Computed properties of Zr2V3Ir (R-3m)

The starting structure is a calculated one from the Alexandria database (agm005844453).

Our DFT code relaxed the cell in r2SCAN, with our DFT code's soft PAW datasets, plane waves to 500 eV, Gaussian smearing of 0.1 eV. A copy was also relaxed with PBEsol (our DFT code), the machine-learned potential PET-MAD-S 1.6 and the hybrid HSE06 (our DFT code).

Computing times, on virtual CPUs of a shared AMD EPYC server
Method | k-points | One run
r2SCAN (our DFT code) | 8×8×8 | 29 s on 1 CPU
r2SCAN (GPAW) | 8×8×8 | not given
PBEsol (our DFT code) | 8×8×8 | 20 s on 1 CPU
MGGAC (VASP) | 8×8×8 | not given
r2SCAN+SOC (our DFT code) | 8×8×8 | 86 s on 1 CPU
HSE06 (our DFT code) | 8×8×8 | 48 s on 6 CPUs
M06-SX (VASP) | 8×8×8 | not given
PET-MAD-S 1.6 | n/a | under 1 s on 1 CPU
One run is the wall time to compute the 6-atom cell from scratch, at fixed geometry with those k-points, plus any analysis of its bands, orbitals and charges, which differs between methods. M06-SX (VASP) takes its exact exchange from every second k-point along each axis.

HSE06 tends to make a metal's bands too wide and its moments too large, so a GGA is often nearer to measurement. The density of states is a broadened average over interpolated bands, and can be 20% or more from the value at the Fermi level itself. The k-mesh alone can make changes of about 3% in the density of states, so its trend here is hardly resolved. A review of the runs doubts the density of states, as the average over energy may be far from the value at the Fermi level itself, and can even change the other way.

The crystal is trigonal (R-3m). Its primitive cell in fractional coordinates:
a, b, c = 5.204, 5.204, 5.204 Å; α, β, γ = 59.72°, 59.72°, 59.72°
V 0 0 0.5
V 0.5 0 0
V 0 0.5 0
Zr 0.3747 0.3747 0.3747
Zr 0.6253 0.6253 0.6253
Ir 0 0 0

Property | Method and value
Formation energy (eV/atom) | r2SCAN gives −0.481, PBEsol gives −0.440, PET-MAD-S 1.6 gives −0.409, HSE06 gives −0.519
Bulk modulus (GPa) | PBEsol gives 192, PET-MAD-S 1.6 gives 136, HSE06 gives 199
Density of states within 0.4 eV of E_F (states/eV per atom) | r2SCAN gives 0.77, PBEsol gives 0.89, HSE06 gives 0.44
Shear modulus (GPa) | PBEsol gives 70, PET-MAD-S 1.6 gives 55, HSE06 gives 86

At 0 K, PBEsol finds no imaginary vibration at the zone centre.